Relaxed structures: TaMoRu3Pt3

In TaMoRu3Pt3, every Pt atom was replaced by Rh, Ag or Ir. Each began in the structure of TaMoRu3Pt3, and the atoms and the lattice relaxed within its symmetry.

TaMoRu3Pt3 (P-6m2), relaxed in rev-vdW-DF2 (VASP):
{"group": "P-6m2", "cell": {"a": 5.555, "c": 4.422}, "sites": [["Mo", "1a", 0, 0, 0], ["Pt", "3j", 0.5026, 0.0051, 0], ["Ru", "3k", 0.3327, 0.1663, 0.5], ["Ta", "1d", "1/3", "2/3", 0.5]]}

TaMoRu3Pt3 (P-6m2), relaxed in r2SCAN+D3(BJ) (our DFT code):
{"group": "P-6m2", "cell": {"a": 5.525, "c": 4.4}, "sites": [["Mo", "1a", 0, 0, 0], ["Pt", "3j", 0.5025, 0.0049, 0], ["Ru", "3k", 0.3331, 0.1665, 0.5], ["Ta", "1d", "1/3", "2/3", 0.5]]}

TaMoRu3Pt3 (P-6m2), relaxed in OFR2 (VASP):
{"group": "P-6m2", "cell": {"a": 5.532, "c": 4.403}, "sites": [["Mo", "1a", 0, 0, 0], ["Pt", "3j", 0.5026, 0.0051, 0], ["Ru", "3k", 0.3331, 0.1665, 0.5], ["Ta", "1d", "1/3", "2/3", 0.5]]}

TaMoRu3Rh3 (P-6m2), relaxed in PBEsol (our DFT code):
{"group": "P-6m2", "cell": {"a": 5.45, "c": 4.356}, "sites": [["Mo", "1a", 0, 0, 0], ["Rh", "3j", 0.5028, 0.0055, 0], ["Ru", "3k", 0.3344, 0.1672, 0.5], ["Ta", "1d", "1/3", "2/3", 0.5]]}

TaMoRu3Rh3 (P-6m2), relaxed in rev-vdW-DF2 (VASP):
{"group": "P-6m2", "cell": {"a": 5.482, "c": 4.378}, "sites": [["Mo", "1a", 0, 0, 0], ["Rh", "3j", 0.5028, 0.0057, 0], ["Ru", "3k", 0.3343, 0.1672, 0.5], ["Ta", "1d", "1/3", "2/3", 0.5]]}

TaMoRu3Rh3 (P-6m2), relaxed in r2SCAN+D3(BJ) (our DFT code):
{"group": "P-6m2", "cell": {"a": 5.455, "c": 4.358}, "sites": [["Mo", "1a", 0, 0, 0], ["Rh", "3j", 0.5025, 0.0051, 0], ["Ru", "3k", 0.3345, 0.1672, 0.5], ["Ta", "1d", "1/3", "2/3", 0.5]]}

TaMoRu3Rh3 (P-6m2), relaxed in OFR2 (VASP):
{"group": "P-6m2", "cell": {"a": 5.46, "c": 4.362}, "sites": [["Mo", "1a", 0, 0, 0], ["Rh", "3j", 0.5027, 0.0054, 0], ["Ru", "3k", 0.3345, 0.1673, 0.5], ["Ta", "1d", "1/3", "2/3", 0.5]]}

TaMoRu3Ag3 (P-6m2), unstable to distortion according to a learned potential, relaxed in PBEsol (our DFT code):
{"group": "P-6m2", "cell": {"a": 5.564, "c": 4.481}, "sites": [["Ag", "3j", 0.5028, 0.0055, 0], ["Mo", "1a", 0, 0, 0], ["Ru", "3k", 0.3306, 0.1653, 0.5], ["Ta", "1d", "1/3", "2/3", 0.5]]}

TaMoRu3Ag3 (P-6m2), unstable to distortion according to a learned potential, relaxed in rev-vdW-DF2 (VASP):
{"group": "P-6m2", "cell": {"a": 5.597, "c": 4.513}, "sites": [["Ag", "3j", 0.5027, 0.0054, 0], ["Mo", "1a", 0, 0, 0], ["Ru", "3k", 0.3302, 0.1651, 0.5], ["Ta", "1d", "1/3", "2/3", 0.5]]}

TaMoRu3Ag3 (P-6m2), unstable to distortion according to a learned potential, relaxed in r2SCAN+D3(BJ) (our DFT code):
{"group": "P-6m2", "cell": {"a": 5.57, "c": 4.491}, "sites": [["Ag", "3j", 0.5027, 0.0053, 0], ["Mo", "1a", 0, 0, 0], ["Ru", "3k", 0.3309, 0.1654, 0.5], ["Ta", "1d", "1/3", "2/3", 0.5]]}

TaMoRu3Ag3 (P-6m2), unstable to distortion according to a learned potential, relaxed in OFR2 (VASP):
{"group": "P-6m2", "cell": {"a": 5.572, "c": 4.489}, "sites": [["Ag", "3j", 0.5027, 0.0054, 0], ["Mo", "1a", 0, 0, 0], ["Ru", "3k", 0.3307, 0.1654, 0.5], ["Ta", "1d", "1/3", "2/3", 0.5]]}

TaMoRu3Ir3 (P-6m2), relaxed in PBEsol (our DFT code):
{"group": "P-6m2", "cell": {"a": 5.474, "c": 4.382}, "sites": [["Ir", "3j", 0.5033, 0.0066, 0], ["Mo", "1a", 0, 0, 0], ["Ru", "3k", 0.3327, 0.1663, 0.5], ["Ta", "1d", "1/3", "2/3", 0.5]]}

TaMoRu3Ir3 (P-6m2), relaxed in rev-vdW-DF2 (VASP):
{"group": "P-6m2", "cell": {"a": 5.508, "c": 4.407}, "sites": [["Ir", "3j", 0.5032, 0.0065, 0], ["Mo", "1a", 0, 0, 0], ["Ru", "3k", 0.3325, 0.1663, 0.5], ["Ta", "1d", "1/3", "2/3", 0.5]]}

TaMoRu3Ir3 (P-6m2), relaxed in r2SCAN+D3(BJ) (our DFT code):
{"group": "P-6m2", "cell": {"a": 5.477, "c": 4.385}, "sites": [["Ir", "3j", 0.5031, 0.0062, 0], ["Mo", "1a", 0, 0, 0], ["Ru", "3k", 0.3328, 0.1664, 0.5], ["Ta", "1d", "1/3", "2/3", 0.5]]}

TaMoRu3Ir3 (P-6m2), relaxed in OFR2 (VASP):
{"group": "P-6m2", "cell": {"a": 5.485, "c": 4.389}, "sites": [["Ir", "3j", 0.5032, 0.0063, 0], ["Mo", "1a", 0, 0, 0], ["Ru", "3k", 0.3327, 0.1664, 0.5], ["Ta", "1d", "1/3", "2/3", 0.5]]}

TaMoRu3Ag3 (P-6m2), held on the lattice of TaMoRu3Pt3, relaxed in r2SCAN (our DFT code):
{"group": "P-6m2", "cell": {"a": 5.549, "c": 4.415}, "sites": [["Ag", "3j", 0.5029, 0.0057, 0], ["Mo", "1a", 0, 0, 0], ["Ru", "3k", 0.3303, 0.1652, 0.5], ["Ta", "1d", "1/3", "2/3", 0.5]]}

TaMoRu3Ag3 (P-6m2), held on the lattice of TaMoRu3Pt3, relaxed in PBEsol (our DFT code):
{"group": "P-6m2", "cell": {"a": 5.52, "c": 4.398}, "sites": [["Ag", "3j", 0.5029, 0.0057, 0], ["Mo", "1a", 0, 0, 0], ["Ru", "3k", 0.3304, 0.1652, 0.5], ["Ta", "1d", "1/3", "2/3", 0.5]]}

TaMoRu3Ag3 (P-6m2), held on the lattice of TaMoRu3Pt3, relaxed in rev-vdW-DF2 (VASP):
{"group": "P-6m2", "cell": {"a": 5.556, "c": 4.422}, "sites": [["Ag", "3j", 0.5029, 0.0058, 0], ["Mo", "1a", 0, 0, 0], ["Ru", "3k", 0.3299, 0.165, 0.5], ["Ta", "1d", "1/3", "2/3", 0.5]]}

TaMoRu3Ag3 (P-6m2), held on the lattice of TaMoRu3Pt3, relaxed in r2SCAN+D3(BJ) (our DFT code):
{"group": "P-6m2", "cell": {"a": 5.525, "c": 4.4}, "sites": [["Ag", "3j", 0.5028, 0.0056, 0], ["Mo", "1a", 0, 0, 0], ["Ru", "3k", 0.3306, 0.1653, 0.5], ["Ta", "1d", "1/3", "2/3", 0.5]]}

TaMoRu3Ag3 (P-6m2), held on the lattice of TaMoRu3Pt3, relaxed in OFR2 (VASP):
{"group": "P-6m2", "cell": {"a": 5.532, "c": 4.403}, "sites": [["Ag", "3j", 0.5029, 0.0057, 0], ["Mo", "1a", 0, 0, 0], ["Ru", "3k", 0.3305, 0.1653, 0.5], ["Ta", "1d", "1/3", "2/3", 0.5]]}
